Relaxed structures: YFeIrSi2

In YFeIrSi2, one Fe atom in 5 was replaced by Al, Mn or Co. All runs used one cell of 25 atoms, in which the atoms and the lattice relaxed.

Al substituting for Fe in YFeIrSi2 (I-4m2), 1 in 5, relaxed in r2SCAN:
{"group": "I-4", "cell": {"a": 8.972, "c": 9.838}, "sites": [["Al", "2d", 0, 0.5, 0.75], ["Fe", "8g", 0.0992, 0.1993, 0.2499], ["Ir", "2c", 0, 0.5, 0.25], ["Ir", "8g", 0.0969, 0.2055, 0.7511], ["Si", "4e", 0, 0, 0.1285], ["Si", "8g", 0.1019, 0.702, 0.3688], ["Si", "8g", 0.107, 0.7139, 0.618], ["Y", "2b", 0, 0, 0.5], ["Y", "8g", 0.0986, 0.7022, 0.0053]]}

Al substituting for Fe in YFeIrSi2 (I-4m2), 1 in 5, relaxed in PBEsol:
{"group": "I-4", "cell": {"a": 8.907, "c": 9.821}, "sites": [["Al", "2d", 0, 0.5, 0.75], ["Fe", "8g", 0.0993, 0.1993, 0.2496], ["Ir", "2c", 0, 0.5, 0.25], ["Ir", "8g", 0.0967, 0.2056, 0.7514], ["Si", "4e", 0, 0, 0.127], ["Si", "8g", 0.1018, 0.7022, 0.3698], ["Si", "8g", 0.107, 0.7142, 0.6166], ["Y", "2b", 0, 0, 0.5], ["Y", "8g", 0.0984, 0.7018, 0.0051]]}

Al substituting for Fe in YFeIrSi2 (I-4m2), 1 in 5, relaxed in r2SCAN+rVV10:
{"group": "I-4", "cell": {"a": 8.949, "c": 9.816}, "sites": [["Al", "2d", 0, 0.5, 0.75], ["Fe", "8g", 0.0992, 0.1993, 0.2499], ["Ir", "2c", 0, 0.5, 0.25], ["Ir", "8g", 0.0969, 0.2054, 0.7511], ["Si", "4e", 0, 0, 0.128], ["Si", "8g", 0.102, 0.7019, 0.3692], ["Si", "8g", 0.107, 0.7139, 0.6177], ["Y", "2b", 0, 0, 0.5], ["Y", "8g", 0.0986, 0.7021, 0.0052]]}

Al substituting for Fe in YFeIrSi2 (I-4m2), 1 in 5, relaxed in HSE06:
{"group": "I-4", "cell": {"a": 8.97, "c": 9.765}, "sites": [["Al", "2d", 0, 0.5, 0.75], ["Fe", "8g", 0.0991, 0.199, 0.2495], ["Ir", "2c", 0, 0.5, 0.25], ["Ir", "8g", 0.0971, 0.2057, 0.7508], ["Si", "4e", 0, 0, 0.13], ["Si", "8g", 0.102, 0.7019, 0.3675], ["Si", "8g", 0.1078, 0.7155, 0.6188], ["Y", "2b", 0, 0, 0.5], ["Y", "8g", 0.0993, 0.7037, 0.0063]]}

Mn substituting for Fe in YFeIrSi2 (I-4m2), 1 in 5, spin-polarized, relaxed in r2SCAN:
{"group": "I-4", "cell": {"a": 8.962, "c": 9.826}, "sites": [["Fe", "8g", 0.0988, 0.199, 0.2497], ["Ir", "2c", 0, 0.5, 0.25], ["Ir", "8g", 0.0968, 0.2055, 0.7517], ["Mn", "2d", 0, 0.5, 0.75], ["Si", "4e", 0, 0, 0.1287], ["Si", "8g", 0.1024, 0.7024, 0.3682], ["Si", "8g", 0.1051, 0.7109, 0.6194], ["Y", "2b", 0, 0, 0.5], ["Y", "8g", 0.099, 0.7004, 0.0046]]}

Mn substituting for Fe in YFeIrSi2 (I-4m2), 1 in 5, spin-polarized, relaxed in PBEsol:
{"group": "I-4", "cell": {"a": 8.897, "c": 9.771}, "sites": [["Fe", "8g", 0.0997, 0.1991, 0.2498], ["Ir", "2c", 0, 0.5, 0.25], ["Ir", "8g", 0.0974, 0.2044, 0.7515], ["Mn", "2d", 0, 0.5, 0.75], ["Si", "4e", 0, 0, 0.1271], ["Si", "8g", 0.1016, 0.7022, 0.3701], ["Si", "8g", 0.103, 0.7066, 0.6201], ["Y", "2b", 0, 0, 0.5], ["Y", "8g", 0.0994, 0.7, 0.0035]]}

Mn substituting for Fe in YFeIrSi2 (I-4m2), 1 in 5, spin-polarized, relaxed in r2SCAN+rVV10:
{"group": "I-4", "cell": {"a": 8.941, "c": 9.801}, "sites": [["Fe", "8g", 0.0988, 0.199, 0.2497], ["Ir", "2c", 0, 0.5, 0.25], ["Ir", "8g", 0.0968, 0.2056, 0.7517], ["Mn", "2d", 0, 0.5, 0.75], ["Si", "4e", 0, 0, 0.1282], ["Si", "8g", 0.1024, 0.7024, 0.3686], ["Si", "8g", 0.1051, 0.7108, 0.6191], ["Y", "2b", 0, 0, 0.5], ["Y", "8g", 0.099, 0.7003, 0.0045]]}

Mn substituting for Fe in YFeIrSi2 (I-4m2), 1 in 5, spin-polarized, relaxed in HSE06 (doubtful):
{"group": "I-4", "cell": {"a": 8.976, "c": 9.816}, "sites": [["Fe", "8g", 0.0983, 0.1988, 0.2496], ["Ir", "2c", 0, 0.5, 0.25], ["Ir", "8g", 0.0967, 0.206, 0.7518], ["Mn", "2d", 0, 0.5, 0.75], ["Si", "4e", 0, 0, 0.1292], ["Si", "8g", 0.1028, 0.7026, 0.367], ["Si", "8g", 0.106, 0.7128, 0.6187], ["Y", "2b", 0, 0, 0.5], ["Y", "8g", 0.0993, 0.7013, 0.0056]]}

Co substituting for Fe in YFeIrSi2 (I-4m2), 1 in 5, relaxed in r2SCAN:
{"group": "I-4", "cell": {"a": 8.96, "c": 9.729}, "sites": [["Co", "2d", 0, 0.5, 0.75], ["Fe", "8g", 0.0992, 0.1996, 0.2502], ["Ir", "2c", 0, 0.5, 0.25], ["Ir", "8g", 0.0995, 0.2015, 0.75], ["Si", "4e", 0, 0, 0.1281], ["Si", "8g", 0.1006, 0.6999, 0.3716], ["Si", "8g", 0.1011, 0.7021, 0.6269], ["Y", "2b", 0, 0, 0.5], ["Y", "8g", 0.0998, 0.7, 0.0004]]}

Co substituting for Fe in YFeIrSi2 (I-4m2), 1 in 5, relaxed in PBEsol:
{"group": "I-4", "cell": {"a": 8.893, "c": 9.715}, "sites": [["Co", "2d", 0, 0.5, 0.75], ["Fe", "8g", 0.0993, 0.1996, 0.2502], ["Ir", "2c", 0, 0.5, 0.25], ["Ir", "8g", 0.0997, 0.2013, 0.75], ["Si", "4e", 0, 0, 0.1266], ["Si", "8g", 0.1005, 0.6999, 0.3731], ["Si", "8g", 0.1008, 0.7017, 0.6256], ["Y", "2b", 0, 0, 0.5], ["Y", "8g", 0.0997, 0.6999, 0.0002]]}

Co substituting for Fe in YFeIrSi2 (I-4m2), 1 in 5, relaxed in r2SCAN+rVV10:
{"group": "I-4", "cell": {"a": 8.939, "c": 9.704}, "sites": [["Co", "2d", 0, 0.5, 0.75], ["Fe", "8g", 0.0992, 0.1996, 0.2502], ["Ir", "2c", 0, 0.5, 0.25], ["Ir", "8g", 0.0995, 0.2015, 0.75], ["Si", "4e", 0, 0, 0.1277], ["Si", "8g", 0.1006, 0.6999, 0.372], ["Si", "8g", 0.101, 0.702, 0.6265], ["Y", "2b", 0, 0, 0.5], ["Y", "8g", 0.0998, 0.7, 0.0003]]}

Co substituting for Fe in YFeIrSi2 (I-4m2), 1 in 5, relaxed in HSE06:
{"group": "I-4", "cell": {"a": 8.969, "c": 9.64}, "sites": [["Co", "2d", 0, 0.5, 0.75], ["Fe", "8g", 0.099, 0.1995, 0.25], ["Ir", "2c", 0, 0.5, 0.25], ["Ir", "8g", 0.0993, 0.202, 0.7499], ["Si", "4e", 0, 0, 0.13], ["Si", "8g", 0.1007, 0.7001, 0.3696], ["Si", "8g", 0.1017, 0.7033, 0.6283], ["Y", "2b", 0, 0, 0.5], ["Y", "8g", 0.1, 0.7004, 0.0009]]}
